Relaxed structures: GeScSbSe2Te2

A uniaxial stress strained GeScSbSe2Te2 along [001]. Positive strain is tensile. Indices refer to the conventional cell of the ordered crystal (I-4m2). The atoms and the rest of the lattice relaxed, so that the only stress is the imposed one.

GeScSbSe2Te2 (I-4m2), unstable to distortion according to a learned potential, relaxed in PBE (Quantum ESPRESSO):
{"group": "I-4m2", "cell": {"a": 5.796, "c": 11.886}, "sites": [["Ge", "2a", 0, 0, 0], ["Sb", "2b", 0, 0, 0.5], ["Sc", "2c", 0, 0.5, 0.25], ["Se", "4f", 0, 0.5, 0.0186], ["Te", "4e", 0, 0, 0.246]]}

GeScSbSe2Te2 (I-4m2), -2.4% uniaxial strain along [001], relaxed in r2SCAN (VASP):
{"group": "F222", "cell": {"a": 8.173, "b": 8.177, "c": 11.52}, "sites": [["Ge", "4a", 0, 0, 0], ["Sb", "4b", 0, 0, 0.5], ["Sc", "4d", 0.25, 0.25, 0.75], ["Se", "8h", 0.25, 0.25, 0.5133], ["Te", "8g", 0, 0, 0.2447]]}

GeScSbSe2Te2 (I-4m2), -2.4% uniaxial strain along [001], relaxed in PBE (Quantum ESPRESSO):
{"group": "I-4m2", "cell": {"a": 5.808, "c": 11.604}, "sites": [["Ge", "2a", 0, 0, 0], ["Sb", "2b", 0, 0, 0.5], ["Sc", "2c", 0, 0.5, 0.25], ["Se", "4f", 0, 0.5, 0.0146], ["Te", "4e", 0, 0, 0.2449]]}

GeScSbSe2Te2 (I-4m2), -1.2% uniaxial strain along [001], relaxed in r2SCAN (VASP):
{"group": "I-4m2", "cell": {"a": 5.775, "c": 11.661}, "sites": [["Ge", "2a", 0, 0, 0], ["Sb", "2b", 0, 0, 0.5], ["Sc", "2d", 0, 0.5, 0.75], ["Se", "4f", 0, 0.5, 0.5153], ["Te", "4e", 0, 0, 0.2452]]}

GeScSbSe2Te2 (I-4m2), -1.2% uniaxial strain along [001], relaxed in PBE (Quantum ESPRESSO):
{"group": "F222", "cell": {"a": 8.204, "b": 8.206, "c": 11.746}, "sites": [["Ge", "4a", 0, 0, 0], ["Sb", "4b", 0, 0, 0.5], ["Sc", "4c", 0.25, 0.25, 0.25], ["Se", "8h", 0.25, 0.25, 0.0166], ["Te", "8g", 0, 0, 0.2454]]}

GeScSbSe2Te2 (I-4m2), +1.2% uniaxial strain along [001], relaxed in r2SCAN (VASP):
{"group": "F222", "cell": {"a": 8.149, "b": 8.151, "c": 11.945}, "sites": [["Ge", "4a", 0, 0, 0], ["Sb", "4b", 0, 0, 0.5], ["Sc", "4d", 0.25, 0.25, 0.75], ["Se", "8h", 0.25, 0.25, 0.519], ["Te", "8g", 0, 0, 0.2464]]}

GeScSbSe2Te2 (I-4m2), +1.2% uniaxial strain along [001], relaxed in PBE (Quantum ESPRESSO):
{"group": "F222", "cell": {"a": 8.188, "b": 8.189, "c": 12.032}, "sites": [["Ge", "4a", 0, 0, 0], ["Sb", "4b", 0, 0, 0.5], ["Sc", "4c", 0.25, 0.25, 0.25], ["Se", "8h", 0.25, 0.25, 0.0205], ["Te", "8g", 0, 0, 0.2466]]}

GeScSbSe2Te2 (I-4m2), +2.4% uniaxial strain along [001], relaxed in r2SCAN (VASP):
{"group": "I-4m2", "cell": {"a": 5.757, "c": 12.086}, "sites": [["Ge", "2a", 0, 0, 0], ["Sb", "2b", 0, 0, 0.5], ["Sc", "2c", 0, 0.5, 0.25], ["Se", "4f", 0, 0.5, 0.0208], ["Te", "4e", 0, 0, 0.2471]]}

GeScSbSe2Te2 (I-4m2), +2.4% uniaxial strain along [001], relaxed in PBE (Quantum ESPRESSO):
{"group": "I-4m2", "cell": {"a": 5.784, "c": 12.174}, "sites": [["Ge", "2a", 0, 0, 0], ["Sb", "2b", 0, 0, 0.5], ["Sc", "2c", 0, 0.5, 0.25], ["Se", "4f", 0, 0.5, 0.0224], ["Te", "4e", 0, 0, 0.2473]]}

GeScSbSe2Te2 (I-4m2), +2.4% uniaxial strain along [001], other dimensions held, relaxed in r2SCAN (VASP):
{"group": "I-4m2", "cell": {"a": 5.769, "c": 12.086}, "sites": [["Ge", "2a", 0, 0, 0], ["Sb", "2b", 0, 0, 0.5], ["Sc", "2c", 0, 0.5, 0.25], ["Se", "4f", 0, 0.5, 0.0209], ["Te", "4e", 0, 0, 0.2472]]}

GeScSbSe2Te2 (I-4m2), +2.4% uniaxial strain along [001], other dimensions held, relaxed in PBE (Quantum ESPRESSO):
{"group": "F222", "cell": {"a": 8.192, "b": 8.199, "c": 12.174}, "sites": [["Ge", "4a", 0, 0, 0], ["Sb", "4b", 0, 0, 0.5], ["Sc", "4c", 0.25, 0.25, 0.25], ["Se", "8h", 0.25, 0.25, 0.0225], ["Te", "8g", 0, 0, 0.2474]]}
